Relaxed structures: La3CuSnSe7

In La3CuSnSe7, one Se atom in 14 (site 1 of 3) was replaced by As, Br or Bi. All runs used one cell of 24 atoms, in which the atoms and the lattice relaxed.

La3CuSnSe7 (P63), relaxed in PBEsol+U (our DFT code):
{"group": "P6_3", "cell": {"a": 10.668, "c": 6.192}, "sites": [["Cu", "2a", 0, 0, 0.4676], ["La", "6c", 0.1344, 0.3555, 0.9974], ["Se", "2b", "1/3", "2/3", 0.1757], ["Se", "6c", 0.0839, 0.5715, 0.7471], ["Se", "6c", 0.0977, 0.2555, 0.4807], ["Sn", "2b", "1/3", "2/3", 0.5782]]}

La3CuSnSe7 (P63), relaxed in GAM (VASP):
{"group": "P6_3", "cell": {"a": 10.866, "c": 6.757}, "sites": [["Cu", "2a", 0, 0, 0.0722], ["La", "6c", 0.1468, 0.7895, 0.9849], ["Se", "2b", "1/3", "2/3", 0.7862], ["Se", "6c", 0.0884, 0.523, 0.2437], ["Se", "6c", 0.1073, 0.8539, 0.5502], ["Sn", "2b", "1/3", "2/3", 0.4078]]}

As substituting for Se (site 1 of 3) in La3CuSnSe7 (P63), 1 in 14, relaxed in r2SCAN (our DFT code):
{"group": "P3", "cell": {"a": 10.742, "c": 6.401}, "sites": [["As", "1b", "1/3", "2/3", 0.1774], ["Cu", "1a", 0, 0, 0.4586], ["Cu", "1a", 0, 0, 0.9624], ["La", "3d", 0.1393, 0.361, 0.001], ["La", "3d", 0.3574, 0.2209, 0.506], ["Se", "1c", "2/3", "1/3", 0.6952], ["Se", "3d", 0.088, 0.5737, 0.7459], ["Se", "3d", 0.0977, 0.2516, 0.473], ["Se", "3d", 0.2524, 0.1536, 0.9742], ["Se", "3d", 0.5153, 0.0863, 0.2501], ["Sn", "1b", "1/3", "2/3", 0.5644], ["Sn", "1c", "2/3", "1/3", 0.086]]}

As substituting for Se (site 1 of 3) in La3CuSnSe7 (P63), 1 in 14, relaxed in PBEsol (VASP):
{"group": "P3", "cell": {"a": 10.636, "c": 6.187}, "sites": [["As", "1a", 0, 0, 0.1594], ["Cu", "1c", "2/3", "1/3", 0.4752], ["Cu", "1c", "2/3", "1/3", 0.9741], ["La", "3d", 0.0226, 0.5521, 0.5003], ["La", "3d", 0.3086, 0.1138, 0.996], ["Se", "1b", "1/3", "2/3", 0.6793], ["Se", "3d", 0.097, 0.8464, 0.744], ["Se", "3d", 0.1795, 0.4131, 0.248], ["Se", "3d", 0.4124, 0.178, 0.4819], ["Se", "3d", 0.5111, 0.4328, 0.9834], ["Sn", "1a", 0, 0, 0.5607], ["Sn", "1b", "1/3", "2/3", 0.0845]]}

As substituting for Se (site 1 of 3) in La3CuSnSe7 (P63), 1 in 14, relaxed in PBEsol+U (our DFT code):
{"group": "P3", "cell": {"a": 10.647, "c": 6.175}, "sites": [["As", "1a", 0, 0, 0.1591], ["Cu", "1c", "2/3", "1/3", 0.4733], ["Cu", "1c", "2/3", "1/3", 0.9697], ["La", "3d", 0.0225, 0.5516, 0.5008], ["La", "3d", 0.3086, 0.1145, 0.9967], ["Se", "1b", "1/3", "2/3", 0.6795], ["Se", "3d", 0.0977, 0.8473, 0.7444], ["Se", "3d", 0.1799, 0.4132, 0.2486], ["Se", "3d", 0.4108, 0.1776, 0.4817], ["Se", "3d", 0.5107, 0.434, 0.983], ["Sn", "1a", 0, 0, 0.5614], ["Sn", "1b", "1/3", "2/3", 0.0853]]}

As substituting for Se (site 1 of 3) in La3CuSnSe7 (P63), 1 in 14, relaxed in GAM (VASP) (doubtful: it relaxed to a cell whose proportions differ from the given one's by over 8%):
{"group": "P3", "cell": {"a": 10.748, "c": 6.931}, "sites": [["As", "1b", "1/3", "2/3", 0.7814], ["Cu", "1a", 0, 0, 0.0864], ["Cu", "1a", 0, 0, 0.5879], ["La", "3d", 0.1623, 0.8008, 0.9837], ["La", "3d", 0.36, 0.1609, 0.4758], ["Se", "1c", "2/3", "1/3", 0.2723], ["Se", "3d", 0.0858, 0.5292, 0.2393], ["Se", "3d", 0.1165, 0.8611, 0.5589], ["Se", "3d", 0.2557, 0.1174, 0.0589], ["Se", "3d", 0.5303, 0.4457, 0.7387], ["Sn", "1b", "1/3", "2/3", 0.4118], ["Sn", "1c", "2/3", "1/3", 0.9]]}

Br substituting for Se (site 1 of 3) in La3CuSnSe7 (P63), 1 in 14, spin-polarized, relaxed in r2SCAN (our DFT code):
{"group": "P3", "cell": {"a": 10.553, "c": 6.844}, "sites": [["Br", "1b", "1/3", "2/3", 0.8162], ["Cu", "1a", 0, 0, 0.0834], ["Cu", "1a", 0, 0, 0.5827], ["La", "3d", 0.1521, 0.7963, 0.9885], ["La", "3d", 0.3606, 0.154, 0.4776], ["Se", "1c", "2/3", "1/3", 0.2759], ["Se", "3d", 0.0753, 0.5199, 0.2318], ["Se", "3d", 0.1133, 0.8559, 0.5586], ["Se", "3d", 0.2555, 0.1122, 0.0572], ["Se", "3d", 0.5235, 0.4391, 0.7387], ["Sn", "1b", "1/3", "2/3", 0.3864], ["Sn", "1c", "2/3", "1/3", 0.9039]]}

Br substituting for Se (site 1 of 3) in La3CuSnSe7 (P63), 1 in 14, spin-polarized, relaxed in PBEsol (VASP) (doubtful: it relaxed to a cell whose proportions differ from the given one's by over 8%):
{"group": "P3", "cell": {"a": 10.635, "c": 6.309}, "sites": [["Br", "1a", 0, 0, 0.1535], ["Cu", "1c", "2/3", "1/3", 0.462], ["Cu", "1c", "2/3", "1/3", 0.9652], ["La", "3d", 0.0235, 0.555, 0.5015], ["La", "3d", 0.3147, 0.1134, 0.9899], ["Se", "1b", "1/3", "2/3", 0.6808], ["Se", "3d", 0.0998, 0.8404, 0.7576], ["Se", "3d", 0.1784, 0.4173, 0.2524], ["Se", "3d", 0.4113, 0.1764, 0.4747], ["Se", "3d", 0.5103, 0.4308, 0.9767], ["Sn", "1a", 0, 0, 0.5949], ["Sn", "1b", "1/3", "2/3", 0.0793]]}

Br substituting for Se (site 1 of 3) in La3CuSnSe7 (P63), 1 in 14, spin-polarized, relaxed in PBEsol+U (our DFT code) (doubtful: it relaxed to a cell whose proportions differ from the given one's by over 8%):
{"group": "P3", "cell": {"a": 10.649, "c": 6.297}, "sites": [["Br", "1a", 0, 0, 0.1541], ["Cu", "1c", "2/3", "1/3", 0.4584], ["Cu", "1c", "2/3", "1/3", 0.9623], ["La", "3d", 0.0237, 0.5553, 0.5018], ["La", "3d", 0.3144, 0.1131, 0.9903], ["Se", "1b", "1/3", "2/3", 0.6808], ["Se", "3d", 0.0994, 0.8405, 0.7584], ["Se", "3d", 0.1785, 0.4178, 0.2529], ["Se", "3d", 0.4098, 0.1756, 0.4744], ["Se", "3d", 0.5097, 0.4314, 0.9765], ["Sn", "1a", 0, 0, 0.5957], ["Sn", "1b", "1/3", "2/3", 0.0799]]}

Bi substituting for Se (site 1 of 3) in La3CuSnSe7 (P63), 1 in 14, spin-polarized, relaxed in r2SCAN (our DFT code):
{"group": "P3", "cell": {"a": 10.898, "c": 6.426}, "sites": [["Bi", "1a", 0, 0, 0.1743], ["Cu", "1c", "2/3", "1/3", 0.4678], ["Cu", "1c", "2/3", "1/3", 0.9609], ["La", "3d", 0.0213, 0.5626, 0.4972], ["La", "3d", 0.3232, 0.1068, 0.9819], ["Se", "1b", "1/3", "2/3", 0.6946], ["Se", "3d", 0.0867, 0.8424, 0.762], ["Se", "3d", 0.1767, 0.4252, 0.2523], ["Se", "3d", 0.4182, 0.1745, 0.4725], ["Se", "3d", 0.5053, 0.4207, 0.9725], ["Sn", "1a", 0, 0, 0.5968], ["Sn", "1b", "1/3", "2/3", 0.0845]]}

Bi substituting for Se (site 1 of 3) in La3CuSnSe7 (P63), 1 in 14, spin-polarized, relaxed in PBEsol (VASP):
{"group": "P3", "cell": {"a": 10.771, "c": 6.264}, "sites": [["Bi", "1a", 0, 0, 0.1617], ["Cu", "1c", "2/3", "1/3", 0.4754], ["Cu", "1c", "2/3", "1/3", 0.9713], ["La", "3d", 0.0209, 0.5633, 0.4921], ["La", "3d", 0.3241, 0.1053, 0.978], ["Se", "1b", "1/3", "2/3", 0.681], ["Se", "3d", 0.0865, 0.8382, 0.763], ["Se", "3d", 0.1731, 0.4203, 0.2526], ["Se", "3d", 0.4163, 0.1718, 0.4772], ["Se", "3d", 0.502, 0.4194, 0.9803], ["Sn", "1a", 0, 0, 0.5934], ["Sn", "1b", "1/3", "2/3", 0.0817]]}

Bi substituting for Se (site 1 of 3) in La3CuSnSe7 (P63), 1 in 14, spin-polarized, relaxed in PBEsol+U (our DFT code):
{"group": "P3", "cell": {"a": 10.792, "c": 6.247}, "sites": [["Bi", "1a", 0, 0, 0.1611], ["Cu", "1b", "1/3", "2/3", 0.4742], ["Cu", "1b", "1/3", "2/3", 0.97], ["La", "3d", 0.1048, 0.7806, 0.9779], ["La", "3d", 0.457, 0.021, 0.4918], ["Se", "1c", "2/3", "1/3", 0.6805], ["Se", "3d", 0.0813, 0.501, 0.9802], ["Se", "3d", 0.1707, 0.7557, 0.4773], ["Se", "3d", 0.2475, 0.0859, 0.7639], ["Se", "3d", 0.421, 0.248, 0.253], ["Sn", "1a", 0, 0, 0.5941], ["Sn", "1c", "2/3", "1/3", 0.0819]]}
